Relaxed structures: Cu3Al

In Cu3Al, one Al atom in 8 was replaced by Mn or Au. All runs used one cell of 32 atoms, in which the atoms and the lattice relaxed.

Cu3Al (Fm-3m), relaxed in r2SCAN+rVV10:
{"group": "Fm-3m", "cell": {"a": 5.763}, "sites": [["Al", "4b", 0, 0, 0.5], ["Cu", "4a", 0, 0, 0], ["Cu", "8c", 0.25, 0.25, 0.25]]}

Mn substituting for Al in Cu3Al (Fm-3m), 1 in 8, spin-polarized, relaxed in r2SCAN:
{"group": "Fm-3m", "cell": {"a": 11.578}, "sites": [["Al", "4a", 0, 0, 0], ["Al", "24d", 0, 0.25, 0.25], ["Cu", "8c", 0.25, 0.25, 0.25], ["Cu", "24e", 0, 0, 0.2509], ["Cu", "32f", 0.1248, 0.1248, 0.1248], ["Cu", "32f", 0.1267, 0.1267, 0.3733], ["Mn", "4b", 0, 0, 0.5]]}

Mn substituting for Al in Cu3Al (Fm-3m), 1 in 8, spin-polarized, relaxed in PBEsol:
{"group": "Fm-3m", "cell": {"a": 11.535}, "sites": [["Al", "4a", 0, 0, 0], ["Al", "24d", 0, 0.25, 0.25], ["Cu", "8c", 0.25, 0.25, 0.25], ["Cu", "24e", 0, 0, 0.2511], ["Cu", "32f", 0.1248, 0.1248, 0.1248], ["Cu", "32f", 0.1258, 0.1258, 0.3742], ["Mn", "4b", 0, 0, 0.5]]}

Mn substituting for Al in Cu3Al (Fm-3m), 1 in 8, spin-polarized, relaxed in r2SCAN+rVV10:
{"group": "Fm-3m", "cell": {"a": 11.539}, "sites": [["Al", "4a", 0, 0, 0], ["Al", "24d", 0, 0.25, 0.25], ["Cu", "8c", 0.25, 0.25, 0.25], ["Cu", "24e", 0, 0, 0.251], ["Cu", "32f", 0.1248, 0.1248, 0.1248], ["Cu", "32f", 0.1266, 0.1266, 0.3734], ["Mn", "4b", 0, 0, 0.5]]}

Au substituting for Al in Cu3Al (Fm-3m), 1 in 8, relaxed in r2SCAN:
{"group": "Fm-3m", "cell": {"a": 11.609}, "sites": [["Al", "4a", 0, 0, 0], ["Al", "24d", 0, 0.25, 0.25], ["Au", "4b", 0, 0, 0.5], ["Cu", "8c", 0.25, 0.25, 0.25], ["Cu", "24e", 0, 0, 0.2488], ["Cu", "32f", 0.1252, 0.1252, 0.1252], ["Cu", "32f", 0.128, 0.128, 0.372]]}

Au substituting for Al in Cu3Al (Fm-3m), 1 in 8, relaxed in PBEsol:
{"group": "Fm-3m", "cell": {"a": 11.575}, "sites": [["Al", "4a", 0, 0, 0], ["Al", "24d", 0, 0.25, 0.25], ["Au", "4b", 0, 0, 0.5], ["Cu", "8c", 0.25, 0.25, 0.25], ["Cu", "24e", 0, 0, 0.2493], ["Cu", "32f", 0.1252, 0.1252, 0.1252], ["Cu", "32f", 0.1279, 0.1279, 0.3721]]}

Au substituting for Al in Cu3Al (Fm-3m), 1 in 8, relaxed in r2SCAN+rVV10:
{"group": "Fm-3m", "cell": {"a": 11.569}, "sites": [["Al", "4a", 0, 0, 0], ["Al", "24d", 0, 0.25, 0.25], ["Au", "4b", 0, 0, 0.5], ["Cu", "8c", 0.25, 0.25, 0.25], ["Cu", "24e", 0, 0, 0.249], ["Cu", "32f", 0.1252, 0.1252, 0.1252], ["Cu", "32f", 0.1279, 0.1279, 0.3721]]}

Au substituting for Al in Cu3Al (Fm-3m), 1 in 8, relaxed in HSE06:
{"group": "Fm-3m", "cell": {"a": 11.735}, "sites": [["Al", "4a", 0, 0, 0], ["Al", "24d", 0, 0.25, 0.25], ["Au", "4b", 0, 0, 0.5], ["Cu", "8c", 0.25, 0.25, 0.25], ["Cu", "24e", 0, 0, 0.2495], ["Cu", "32f", 0.1251, 0.1251, 0.1251], ["Cu", "32f", 0.1281, 0.1281, 0.3719]]}
